Crystal record: TiGaAl (I41/amd)

The starting structure is a calculated one from the Open Quantum Materials Database.

Structure relaxed by r2SCAN in our DFT code. Also run on that structure: the hybrid HSE06 (our DFT code). Relaxed separately: PBEsol (VASP) and the machine-learned potential PET-OMat-S.

Computing times, on virtual CPUs of a shared AMD EPYC server
Method | k-points | One run
r2SCAN (our DFT code) | 8×8×8 | 74 s on 1 CPU
r2SCAN (VASP) | 8×8×8 | not given
PBEsol (VASP) | 8×8×8 | not given
r2SCAN+SOC (our DFT code) | 8×8×8 | 1.9 min on 2 CPUs
HSE06 (our DFT code) | 8×8×8 | 66 s on 16 CPUs
PET-OMat-S | n/a | under 1 s on 1 CPU
PBEsol+DMFT (w2dynamics) | 10×10×10 | not given
One run is the wall time to compute the 12-atom cell from scratch, at fixed geometry with those k-points, plus any analysis of its bands, orbitals and charges, which differs between methods. DMFT's k-points and times are for primitive cells, which can have fewer atoms, and one run covers its bands and all the iterations of its loop.

HSE06 tends to make a metal's bands too wide and its moments too large, so a GGA is often nearer to measurement. The density of states is a broadened average over interpolated bands, and can be 20% or more from the value at the Fermi level itself.

The crystal is tetragonal (I41/amd). Its primitive cell in fractional coordinates:
a, b, c = 3.937, 3.937, 12.374 Å; α, β, γ = 99.15°, 80.85°, 90°
Al 0.4124 0.5876 0.1752
Al 0.3376 0.1624 0.3248
Al 0.1624 0.3376 0.6752
Al 0.5876 0.4124 0.8248
Ti 0.9235 0.0765 0.153
Ti 0.8265 0.6735 0.347
Ti 0.6735 0.8265 0.653
Ti 0.0765 0.9235 0.847
Ga 0.7496 0.2504 0.5007
Ga 0.0004 0.4996 0.9993
Ga 0.4996 0.0004 0.0007
Ga 0.2504 0.7496 0.4993

Property | Method and value
Formation energy (eV/atom) | r2SCAN gives −0.488, PBEsol gives −0.476, PET-OMat-S gives −0.448
Volume per atom (Å³) | r2SCAN gives 15.57, PBEsol gives 15.37, PET-OMat-S gives 15.91
Bulk modulus (GPa) | PET-OMat-S gives 103
Density of states within 0.4 eV of E_F (states/eV per atom) | r2SCAN gives 0.41, HSE06 gives 0.33, PBEsol gives 0.45
Shear modulus (GPa) | PET-OMat-S gives 69
Debye temperature from elasticity (K) | PET-OMat-S gives 487

It has no band gap in r2SCAN, and the states at the Fermi level are mainly Ti d. It has none in HSE06 either. Dynamical mean-field theory (PBEsol+DMFT in w2dynamics; U = 3.7 eV and J = 0.57 eV on Ti d) describes the paramagnet at 600 K. Such results depend on U and J. The paramagnet is a Fermi liquid. It has a mass enhancement of 1.1 and no large unscreened d moment.

At 0 K, PET-OMat-S finds no imaginary vibration in a supercell of 48 atoms.